Relaxed structures: HoGa2

Superlattices of HoGa2 and YGa2 were built with (001) interfaces. Each has n planes of Ho and then n of Y, and n was varied. Each stands free: its atoms and lattice relaxed, so the two kinds of layer share one in-plane lattice. The two pure crystals are given unstrained, in the same structure.

YHoGa4 (F-43m), 1 + 1 superlattice, spin-polarized, relaxed in PBEsol (VASP):
{"group": "F-43m", "cell": {"a": 7.687}, "sites": [["Ga", "16e", 0.1251, 0.1251, 0.8749], ["Ho", "4b", 0, 0, 0.5], ["Y", "4c", 0.25, 0.25, 0.25]]}

YHoGa4 (F-43m), 1 + 1 superlattice, spin-polarized, relaxed in BEEF-vdW (VASP):
{"group": "F-43m", "cell": {"a": 7.862}, "sites": [["Ga", "16e", 0.125, 0.125, 0.875], ["Ho", "4b", 0, 0, 0.5], ["Y", "4c", 0.25, 0.25, 0.25]]}

YGa2 (Fd-3m), relaxed in PBEsol (VASP):
{"group": "Fd-3m", "origin": 2, "cell": {"a": 7.685}, "sites": [["Ga", "16d", 0, 0, 0.5], ["Y", "8a", 0.125, 0.125, 0.125]]}

YGa2 (Fd-3m), relaxed in BEEF-vdW (VASP):
{"group": "Fd-3m", "origin": 2, "cell": {"a": 7.82}, "sites": [["Ga", "16c", 0, 0, 0], ["Y", "8b", 0.125, 0.125, 0.625]]}

YGa2 (Fd-3m), relaxed in r2SCAN (VASP):
{"group": "Fd-3m", "origin": 2, "cell": {"a": 7.747}, "sites": [["Ga", "16c", 0, 0, 0], ["Y", "8b", 0.125, 0.125, 0.625]]}

YGa2 (Fd-3m), relaxed in MS0 (VASP):
{"group": "Fd-3m", "origin": 2, "cell": {"a": 7.734}, "sites": [["Ga", "16c", 0, 0, 0], ["Y", "8b", 0.125, 0.125, 0.625]]}
